Relaxed structures: Sr2MgIrO6

Biaxial strain was applied to Sr2MgIrO6 in the (111) plane. Positive strain is tensile. The atoms and the rest of the lattice relaxed, so that the only stress is the imposed one.

Sr2MgIrO6 (Fm-3m), unstable to distortion according to a learned potential, relaxed in PBE (VASP):
{"group": "Fm-3m", "cell": {"a": 7.956}, "sites": [["Ir", "4b", 0, 0, 0.5], ["Mg", "4a", 0, 0, 0], ["O", "24e", 0, 0, 0.2557], ["Sr", "8c", 0.25, 0.25, 0.25]]}

Sr2MgIrO6 (Fm-3m), -1% biaxial strain in the (111) plane, relaxed in PBE (VASP):
{"group": "R-3m", "cell": {"a": 5.569, "c": 13.885}, "sites": [["Ir", "3b", 0, 0, 0.5], ["Mg", "3a", 0, 0, 0], ["O", "18h", 0.0063, 0.5031, 0.2479], ["Sr", "6c", 0, 0, 0.2497]]}

Sr2MgIrO6 (Fm-3m), +1% biaxial strain in the (111) plane, relaxed in PBE (VASP):
{"group": "R-3m", "cell": {"a": 5.682, "c": 13.68}, "sites": [["Ir", "3b", 0, 0, 0.5], ["Mg", "3a", 0, 0, 0], ["O", "18h", 0.009, 0.5045, 0.2483], ["Sr", "6c", 0, 0, 0.2503]]}

Sr2MgIrO6 (Fm-3m), +2% biaxial strain in the (111) plane, relaxed in PBE (VASP):
{"group": "R-3m", "cell": {"a": 5.738, "c": 13.586}, "sites": [["Ir", "3b", 0, 0, 0.5], ["Mg", "3a", 0, 0, 0], ["O", "18h", 0.0105, 0.5052, 0.2486], ["Sr", "6c", 0, 0, 0.2508]]}

Sr2MgIrO6 (Fm-3m), +2% biaxial strain in the (111) plane, other dimensions held, relaxed in PBE (VASP):
{"group": "R-3m", "cell": {"a": 5.738, "c": 13.779}, "sites": [["Ir", "3b", 0, 0, 0.5], ["Mg", "3a", 0, 0, 0], ["O", "18h", 0.0106, 0.5053, 0.2481], ["Sr", "6c", 0, 0, 0.2506]]}
